Relaxed structures: HfZr5N6

One point defect at a time was put into HfZr5N6: N vacancy (site 2 of 3); Zr vacancy (site 1 of 3). The perfect cell has 36 atoms. Its lattice was held, and the atoms relaxed.

A neutral N vacancy (site 2 of 3) in HfZr5N6 (P-6m2), 36-atom cell, relaxed in PBE (VASP):
{"group": "P31m", "cell": {"a": 5.517, "c": 16.471}, "sites": [["Hf", "3c", 0, 0.6577, 0.2506], ["N", "1a", 0, 0, 0.0051], ["N", "1a", 0, 0, 0.3262], ["N", "1a", 0, 0, 0.4982], ["N", "1a", 0, 0, 0.6664], ["N", "1a", 0, 0, 0.8342], ["N", "2b", "1/3", "2/3", 0.0006], ["N", "2b", "1/3", "2/3", 0.1685], ["N", "2b", "1/3", "2/3", 0.3317], ["N", "2b", "1/3", "2/3", 0.4986], ["N", "2b", "1/3", "2/3", 0.6664], ["N", "2b", "1/3", "2/3", 0.8341], ["Zr", "3c", 0, 0.3323, 0.4151], ["Zr", "3c", 0, 0.3334, 0.7501], ["Zr", "3c", 0, 0.3416, 0.0839], ["Zr", "3c", 0, 0.6666, 0.583], ["Zr", "3c", 0, 0.6679, 0.9178]]}

A neutral Zr vacancy (site 1 of 3) in HfZr5N6 (P-6m2), 36-atom cell, relaxed in PBE (VASP):
{"group": "P31m", "cell": {"a": 5.517, "c": 16.471}, "sites": [["Hf", "3c", 0, 0.324, 0.2483], ["N", "3c", 0, 0.6417, 0.999], ["N", "3c", 0, 0.6432, 0.1705], ["N", "3c", 0, 0.6638, 0.332], ["N", "3c", 0, 0.6643, 0.8332], ["N", "3c", 0, 0.6666, 0.6666], ["N", "3c", 0, 0.6667, 0.4993], ["Zr", "1a", 0, 0, 0.416], ["Zr", "1a", 0, 0, 0.7498], ["Zr", "2b", "1/3", "2/3", 0.0833], ["Zr", "2b", "1/3", "2/3", 0.4139], ["Zr", "2b", "1/3", "2/3", 0.7521], ["Zr", "3c", 0, 0.324, 0.9186], ["Zr", "3c", 0, 0.3341, 0.5831]]}
